Relaxed structures: SnGeO4

A uniaxial stress strained SnGeO4 along [001]. Positive strain is tensile. Indices refer to the conventional cell of the ordered crystal (Cmmm). On the tetragonal axes of the simpler crystal in which Ge and Sn aren't told apart, [001] is of the type <001>. The atoms and the rest of the lattice relaxed, so that the only stress is the imposed one.

SnGeO4 (Cmmm), -3% uniaxial strain along [001], relaxed in PBEsol (GPAW):
{"group": "Cmmm", "cell": {"a": 6.541, "b": 6.614, "c": 2.962}, "sites": [["Ge", "2c", 0, 0.5, 0.5], ["O", "4h", 0.208, 0, 0.5], ["O", "4i", 0, 0.3163, 0], ["Sn", "2a", 0, 0, 0]]}

SnGeO4 (Cmmm), -1.5% uniaxial strain along [001], relaxed in PBEsol (GPAW):
{"group": "Cmmm", "cell": {"a": 6.498, "b": 6.587, "c": 3.008}, "sites": [["Ge", "2c", 0, 0.5, 0.5], ["O", "4h", 0.2075, 0, 0.5], ["O", "4i", 0, 0.3164, 0], ["Sn", "2a", 0, 0, 0]]}

SnGeO4 (Cmmm), +1.5% uniaxial strain along [001], relaxed in PBEsol (GPAW):
{"group": "Cmmm", "cell": {"a": 6.415, "b": 6.535, "c": 3.099}, "sites": [["Ge", "2c", 0, 0.5, 0.5], ["O", "4h", 0.2066, 0, 0.5], ["O", "4i", 0, 0.3165, 0], ["Sn", "2a", 0, 0, 0]]}

SnGeO4 (Cmmm), +3% uniaxial strain along [001], relaxed in PBEsol (GPAW):
{"group": "Cmmm", "cell": {"a": 6.375, "b": 6.509, "c": 3.145}, "sites": [["Ge", "2c", 0, 0.5, 0.5], ["O", "4h", 0.2062, 0, 0.5], ["O", "4i", 0, 0.3165, 0], ["Sn", "2a", 0, 0, 0]]}

SnGeO4 (Cmmm), +3% uniaxial strain along [001], other dimensions held, relaxed in PBEsol (GPAW):
{"group": "Cmmm", "cell": {"a": 6.456, "b": 6.56, "c": 3.145}, "sites": [["Ge", "2c", 0, 0.5, 0.5], ["O", "4h", 0.2061, 0, 0.5], ["O", "4i", 0, 0.3169, 0], ["Sn", "2a", 0, 0, 0]]}
